Relaxed structures: Co2ZrSi2

In Co2ZrSi2, one Zr atom in 5 was replaced by Nb, Mo or Hf. All runs used one cell of 25 atoms, in which the atoms and the lattice relaxed.

Nb substituting for Zr in Co2ZrSi2 (I4/mmm), 1 in 5, relaxed in PBEsol (VASP):
{"group": "I4/m", "cell": {"a": 8.235, "c": 9.594}, "sites": [["Co", "4d", 0, 0.5, 0.25], ["Co", "16i", 0.0999, 0.8005, 0.2509], ["Nb", "2a", 0, 0, 0], ["Si", "4e", 0, 0, 0.3788], ["Si", "16i", 0.0992, 0.2976, 0.1217], ["Zr", "8h", 0.0987, 0.3014, 0.5]]}

Mo substituting for Zr in Co2ZrSi2 (I4/mmm), 1 in 5, relaxed in PBEsol (VASP):
{"group": "I4/m", "cell": {"a": 8.204, "c": 9.615}, "sites": [["Co", "4d", 0, 0.5, 0.25], ["Co", "16i", 0.0997, 0.8008, 0.2514], ["Mo", "2a", 0, 0, 0], ["Si", "4e", 0, 0, 0.3796], ["Si", "16i", 0.099, 0.2962, 0.1214], ["Zr", "8h", 0.0976, 0.3023, 0.5]]}

Hf substituting for Zr in Co2ZrSi2 (I4/mmm), 1 in 5, relaxed in PBEsol (VASP):
{"group": "I4/m", "cell": {"a": 8.278, "c": 9.57}, "sites": [["Co", "4d", 0, 0.5, 0.25], ["Co", "16i", 0.0998, 0.8002, 0.2491], ["Hf", "2a", 0, 0, 0], ["Si", "4e", 0, 0, 0.3778], ["Si", "16i", 0.1003, 0.3002, 0.1221], ["Zr", "8h", 0.1, 0.2999, 0.5]]}

Hf substituting for Zr in Co2ZrSi2 (I4/mmm), 1 in 5, relaxed in r2SCAN (GPAW):
{"group": "I4/m", "cell": {"a": 8.323, "c": 9.614}, "sites": [["Co", "4d", 0, 0.5, 0.25], ["Co", "16i", 0.0998, 0.8002, 0.2491], ["Hf", "2a", 0, 0, 0], ["Si", "4e", 0, 0, 0.3778], ["Si", "16i", 0.1003, 0.3002, 0.1221], ["Zr", "8h", 0.1, 0.2999, 0.5]]}
